Relaxed structures: Nb2MoReSeS7

Biaxial strain was applied to a sheet of Nb2MoReSeS7 in its plane. Positive strain is tensile. Only the atoms relaxed in the strained cells.

A sheet of Nb2MoReSeS7, -1.5% biaxial strain in its plane, relaxed in PBEsol:
12
Lattice="3.1827 0 0 0 10.9687 0 0 0 16.3009" pbc="T T F"
S 0 1.826 6.469
S 1.591 4.678 6.545
S 1.591 9.963 6.493
S 0 7.305 6.57
Nb 1.591 2.778 8.053
Re 0 5.53 8.105
Mo 1.591 8.193 8.111
Nb 0 10.91 8.061
S 0 1.832 9.639
S 1.591 4.618 9.628
S 1.591 10.019 9.661
Se 0 7.302 9.836

A sheet of Nb2MoReSeS7, +1.5% biaxial strain in its plane, relaxed in PBEsol:
12
Lattice="3.2796 0 0 0 11.3027 0 0 0 16.3009" pbc="T T F"
S 0 1.88 6.506
S 1.64 10.266 6.531
S 1.64 4.823 6.587
S 0 7.528 6.607
Nb 1.64 2.85 8.056
Re 0 5.702 8.103
Mo 1.64 8.447 8.109
Nb 0 11.244 8.062
S 0 1.884 9.608
S 1.64 4.77 9.585
S 1.64 10.316 9.622
Se 0 7.526 9.796

A sheet of Nb2MoReSeS7, +3% biaxial strain in its plane, relaxed in PBEsol:
12
Lattice="3.3281 0 0 0 11.4698 0 0 0 16.3009" pbc="T T F"
S 0 1.906 6.523
S 1.664 10.417 6.547
S 1.664 4.895 6.605
S 0 7.639 6.624
Nb 1.664 2.889 8.058
Re 0 5.788 8.102
Mo 1.664 8.574 8.107
Nb 0 11.411 8.063
S 0 1.909 9.594
S 1.664 4.846 9.567
S 1.664 10.464 9.606
Se 0 7.638 9.777
